Computed properties of WRu4N5 (P-6m2)

WRu4N5 was modelled from WMo4N5 (P-6m2; itself made from MoN by substitution) by replacing Mo by Ru.

Structure relaxed by PBEsol in a DFT program. Also run on that structure: the hybrid HSE06. Relaxed separately: the machine-learned potential PET-OMat-S and r2SCAN.

Computing times, on virtual CPUs of a shared AMD EPYC server
Method | k-points | One run
PBEsol | 12×12×2 | 28 s on 1 CPU
r2SCAN | 12×12×2 | 46 s on 1 CPU
HSE06 | 11×11×2 | 37 s on 4 CPUs
PET-OMat-S | n/a | under 1 s on 1 CPU
One run is the wall time to compute the 10-atom cell from scratch, at fixed geometry with those k-points, plus any analysis of its bands, orbitals and charges, which differs between methods.

A machine-learned potential finds that this structure, once disturbed, distorts and gains at least 357 meV per atom. HSE06 tends to make a metal's bands too wide and its moments too large, so a GGA is often nearer to measurement. The density of states is a broadened average over interpolated bands, and can be 20% or more from the value at the Fermi level itself.

Formation energy (eV/atom): PBEsol gives 0.419, PET-OMat-S gives 0.476, r2SCAN gives 0.492
Volume per atom (Å³): PBEsol gives 10.14, PET-OMat-S gives 10.72, r2SCAN gives 10.40
Density of states at E_F (states/eV per atom): PBEsol gives 0.83, HSE06 gives 0.51, r2SCAN gives 0.75
Highest phonon at Γ (cm⁻¹): PBEsol gives 649, PET-OMat-S gives 650

It has no band gap in PBEsol, and the states at the Fermi level are mainly Ru d. It has none in HSE06 either.

At 0 K, PBEsol finds it unstable, with imaginary vibration at the zone centre (down to 142i cm⁻¹). In PBEsol it is unstable against its elements.

data_WRu4N5
_symmetry_space_group_name_H-M 'P-6m2'
_symmetry_Int_Tables_number 187
_cell_length_a 2.89
_cell_length_b 2.89
_cell_length_c 14.017
_cell_angle_alpha 90
_cell_angle_beta 90
_cell_angle_gamma 120
loop_
_atom_site_label
_atom_site_fract_x
_atom_site_fract_y
_atom_site_fract_z
N1 0.6667 0.3333 0
N2 0.6667 0.3333 0.2109
N3 0.6667 0.3333 0.412
Ru1 0 0 0.0905
Ru2 0 0 0.2864
W1 0 0 0.5